Monoclinic Rh2Co2PtAl5 from first principles

This crystal was modelled from Ir2Co2PtAl5 (C2/m; itself made from IrAl by substitution) by replacing Ir by Rh.

VASP relaxed the cell in PBEsol, with PBE PAW potentials (Al, Co, Rh_pv, Pt), a 500 eV cutoff, Gaussian smearing of 0.1 eV. A copy was also relaxed with the machine-learned potential PET-OMat-S.

Computing times, on virtual CPUs of a shared Intel Xeon server
Method | k-points | One run
PBEsol (VASP) | 9×9×7 | 2.8 min on 6 CPUs
r2SCAN (VASP) | 9×9×7 | 6.8 min on 12 CPUs
PET-OMat-S | n/a | under 1 s on 1 CPU
One run is the wall time to compute the 10-atom cell from scratch, at fixed geometry with those k-points, plus any analysis of its bands, orbitals and charges, which differs between methods.

The properties listed below are for a state with no moment on Co. The density of states is a broadened average over interpolated bands, and can be 20% or more from the value at the Fermi level itself.

Property | PBEsol | PET-OMat-S
Formation energy (eV/atom) | −0.851 | −0.838
Volume per atom (Å³) | 12.71 | 13.09
Bulk modulus (GPa) | n/a | 179
Density of states at E_F (states/eV per atom) | 0.37 | n/a

It has no band gap in PBEsol, and the states at the Fermi level are mainly Co d and Rh d.

At 0 K, PET-OMat-S finds no imaginary vibration in a supercell of 80 atoms.

The crystal is monoclinic (C2/m). Its primitive cell in fractional coordinates:
a, b, c = 6.816, 6.816, 5.113 Å; α, β, γ = 108.51°, 108.51°, 34.57°
Al 0.7021 0.7021 0.808
Al 0.2979 0.2979 0.192
Al 0.9002 0.9002 0.6129
Al 0.5 0.5 0
Al 0.0998 0.0998 0.3871
Co 0.0981 0.0981 0.8943
Co 0.9019 0.9019 0.1057
Rh 0.7011 0.7011 0.2946
Rh 0.2989 0.2989 0.7054
Pt 0.5 0.5 0.5